Relaxed structures: SnSe2

In SnSe2, every Sn atom was replaced by Ge, Hf or Pt. Each began in the structure of SnSe2, and the atoms and the lattice relaxed within its symmetry.

PtSe2 (P-3m1), held on the lattice of SnSe2, relaxed in rev-vdW-DF2 (VASP):
{"group": "P-3m1", "cell": {"a": 3.866, "c": 6.09}, "sites": [["Pt", "1a", 0, 0, 0], ["Se", "2d", "1/3", "2/3", 0.2069]]}
